Computed properties of Sn2Se3 (C2/c)

This crystal was modelled from Pb2Te3 (C2/c) by replacing Te by Se, then replacing Pb by Sn.

How was it computed?
We optimised the atoms and lattice with plane-wave PBEsol in GPAW, keeping the symmetry. For comparison we relaxed it with the machine-learned potential PET-OMat-S and r2SCAN (VASP).

Computing times, on virtual CPUs of a shared Intel Xeon server
Method | k-points | One run
PBEsol (GPAW) | 6×6×4 | 3.9 min on 4 CPUs
r2SCAN (VASP) | 6×6×4 | not given
MGGAC (VASP) | 6×6×4 | not given
HSE06 (VASP) | 3×3×2 | not given
PET-OMat-S | n/a | under 1 s on 1 CPU
One run is the wall time to compute the 10-atom cell from scratch, at fixed geometry with those k-points, plus any analysis of its bands, orbitals and charges, which differs between methods. Semilocal runs correct the energies, forces and stresses of HSE06 (VASP) for a coarse k-mesh, and a single run's time leaves them out.

The cell's proportions changed by 26% as it relaxed. A machine-learned potential finds that this structure, once disturbed, distorts and gains at least 16 meV per atom.

Where are the atoms?
The crystal is monoclinic (C2/c). Its primitive cell in JSON:
{"lattice_angstrom": [[4.6145, -3.6022, 0.0738], [4.6145, 3.6022, 0.0738], [-2.3319, 0.0, 7.7415]], "species": ["Se", "Se", "Se", "Se", "Se", "Se", "Sn", "Sn", "Sn", "Sn"], "fractional": [[0.0872, 0.9128, 0.25], [0.9128, 0.0872, 0.75], [0.7861, 0.5331, 0.4581], [0.2139, 0.4669, 0.5419], [0.4669, 0.2139, 0.0419], [0.5331, 0.7861, 0.9581], [0.9416, 0.3343, 0.1236], [0.0584, 0.6657, 0.8764], [0.6657, 0.0584, 0.3764], [0.3343, 0.9416, 0.6236]]}

What does the calculation predict?
Band gap (eV): PBEsol gives 0.00, r2SCAN gives 0.24
Formation energy (eV/atom): PBEsol gives −0.277, PET-OMat-S gives −0.281, r2SCAN gives −0.270
Volume per atom (Å³): PBEsol gives 25.86, PET-OMat-S gives 29.16, r2SCAN gives 28.76

It has no band gap in PBEsol.

What is known of its stability?
At 0 K, PET-OMat-S finds it unstable against strain.